Relaxed structures: Co2C

In Co2C, every Co atom was replaced by Mn, Ni or Ir. Each began in the structure of Co2C, and the atoms and the lattice relaxed within its symmetry.

Co2C (Pnnm), relaxed in r2SCAN (GPAW):
{"group": "Pnnm", "cell": {"a": 4.332, "b": 4.334, "c": 2.86}, "sites": [["C", "2a", 0, 0, 0], ["Co", "4g", 0.1475, 0.7559, 0.5]]}

Mn2C (Pnnm), spin-polarized, relaxed in PBEsol (VASP):
{"group": "Pnnm", "cell": {"a": 4.343, "b": 4.611, "c": 2.793}, "sites": [["C", "2a", 0, 0, 0], ["Mn", "4g", 0.2455, 0.3487, 0]]}

Mn2C (Pnnm), spin-polarized, relaxed in r2SCAN (GPAW) (doubtful):
{"group": "Pnnm", "cell": {"a": 4.589, "b": 4.748, "c": 2.926}, "sites": [["C", "2a", 0, 0, 0], ["Mn", "4g", 0.2194, 0.818, 0.5]]}

Ni2C (Pnnm), relaxed in PBEsol (VASP):
{"group": "Pnnm", "cell": {"a": 4.085, "b": 4.681, "c": 2.893}, "sites": [["C", "2a", 0, 0, 0], ["Ni", "4g", 0.2285, 0.8289, 0.5]]}

Ir2C (Pnnm), relaxed in PBEsol (VASP):
{"group": "Pnnm", "cell": {"a": 4.682, "b": 4.819, "c": 3.18}, "sites": [["C", "2a", 0, 0, 0], ["Ir", "4g", 0.1501, 0.7525, 0.5]]}

Ir2C (Pnnm), held on the lattice of Co2C, relaxed in PBEsol (VASP):
{"group": "Pnnm", "cell": {"a": 4.296, "b": 4.317, "c": 2.843}, "sites": [["C", "2a", 0, 0, 0], ["Ir", "4g", 0.1468, 0.7429, 0.5]]}

Ir2C (Pnnm), held on the lattice of Co2C, relaxed in r2SCAN (GPAW):
{"group": "Pnnm", "cell": {"a": 4.332, "b": 4.333, "c": 2.86}, "sites": [["C", "2a", 0, 0, 0], ["Ir", "4g", 0.1487, 0.7441, 0.5]]}
